Relaxed structures: Mn2Ga3

In Mn2Ga3, the spins of the Mn atoms were started parallel, alternating in sign from one plane of Mn to the next, or absent. The atoms, the lattice and the sizes of the moments relaxed in each state.

Mn2Ga3 (P4/m), spins ferromagnetic, relaxed in PBEsol (GPAW):
{"group": "P4/m", "cell": {"a": 6.029, "c": 3.702}, "sites": [["Ga", "1a", 0, 0, 0], ["Ga", "1d", 0.5, 0.5, 0.5], ["Ga", "4k", 0.1075, 0.6828, 0.5], ["Mn", "4j", 0.1976, 0.3812, 0]]}

Mn2Ga3 (P4/m), spins ferromagnetic, relaxed in r2SCAN (VASP) (doubtful):
{"group": "P4/m", "cell": {"a": 6.107, "c": 3.836}, "sites": [["Ga", "1a", 0, 0, 0], ["Ga", "1d", 0.5, 0.5, 0.5], ["Ga", "4k", 0.106, 0.6851, 0.5], ["Mn", "4j", 0.197, 0.3794, 0]]}

Mn2Ga3 (P4/m), spins alternating (001) planes, relaxed in PBEsol (GPAW):
{"group": "P4/m", "cell": {"a": 6.057, "c": 3.691}, "sites": [["Ga", "1a", 0, 0, 0], ["Ga", "1d", 0.5, 0.5, 0.5], ["Ga", "4k", 0.1073, 0.6825, 0.5], ["Mn", "4j", 0.1966, 0.3814, 0]]}

Mn2Ga3 (P4/m), spins alternating (001) planes, relaxed in r2SCAN (VASP):
{"group": "P4/m", "cell": {"a": 6.206, "c": 3.749}, "sites": [["Ga", "1a", 0, 0, 0], ["Ga", "1d", 0.5, 0.5, 0.5], ["Ga", "4k", 0.1052, 0.6856, 0.5], ["Mn", "4j", 0.1973, 0.3813, 0]]}

Mn2Ga3 (P4/m), no spin, relaxed in PBEsol (GPAW):
{"group": "P4/m", "cell": {"a": 6.364, "c": 3.179}, "sites": [["Ga", "1a", 0, 0, 0], ["Ga", "1d", 0.5, 0.5, 0.5], ["Ga", "4k", 0.11, 0.6634, 0.5], ["Mn", "4j", 0.1934, 0.3607, 0]]}

Mn2Ga3 (P4/m), no spin, relaxed in r2SCAN (VASP):
{"group": "P4/m", "cell": {"a": 6.31, "c": 3.235}, "sites": [["Ga", "1a", 0, 0, 0], ["Ga", "1d", 0.5, 0.5, 0.5], ["Ga", "4k", 0.1127, 0.6608, 0.5], ["Mn", "4j", 0.1883, 0.355, 0]]}
